CdZn4SSe4 (R3m)

The starting structure is that of ZnSe (F-43m), with 1/5 of the Se replaced by S and 1/5 of the Zn replaced by Cd in one ordered arrangement.

Method
VASP relaxed the cell in PBE, with PBE PAW potentials (S, Zn, Se, Cd), a 450 eV cutoff, Gaussian smearing of 0.02 eV. That geometry also served for r2SCAN (VASP). A copy was also relaxed with the machine-learned potential PET-OMAD-S.

Computing times, on virtual CPUs of a shared server
Method | k-points | One run
PBE (VASP) | 7×7×7 | 2.9 min on 2 CPUs
r2SCAN (VASP) | 7×7×7 | 12 min on 6 CPUs
PET-OMAD-S | n/a | under 1 s on 1 CPU
One run is the wall time to compute the 10-atom cell from scratch, at fixed geometry with those k-points, plus any analysis of its bands, orbitals and charges, which differs between methods.

The formation energy's elemental references include the S8 molecule.

Structure
The crystal is trigonal, R3m (No. 160, hexagonal axes), with a = 4.071 Å, c = 50.275 Å. Its sites are S 3a (0, 0, 0.6500); Zn 3a (0, 0, 0.9970), 3a (0, 0, 0.6031), 3a (0, 0, 0.2039), 3a (0, 0, 0.3960); Se 3a (0, 0, 0.2533), 3a (0, 0, 0.8542), 3a (0, 0, 0.4451), 3a (0, 0, 0.0463); Cd 3a (0, 0, 0.8012). Cd has 4 Se at 2.61 to 2.66 Å.

Properties
Property | PBE | PET-OMAD-S | r2SCAN
Band gap (eV) | 0.73 | n/a | 1.24
Formation energy (eV/atom) | −0.681 | −0.656 | n/a
Volume per atom (Å³) | 24.05 | 22.79 | n/a
Bulk modulus (GPa) | n/a | 61 | n/a
Harmonic-mean electron mass (m_e) | 0.091 | n/a | 0.124
Harmonic-mean hole mass (m_e) | 0.31 | n/a | 0.40

In PBE the gap is direct; the valence edge is mainly Se p; the conduction edge is mainly Zn s and Se s.

Stability
At 0 K, PBE finds no imaginary vibration at the zone centre.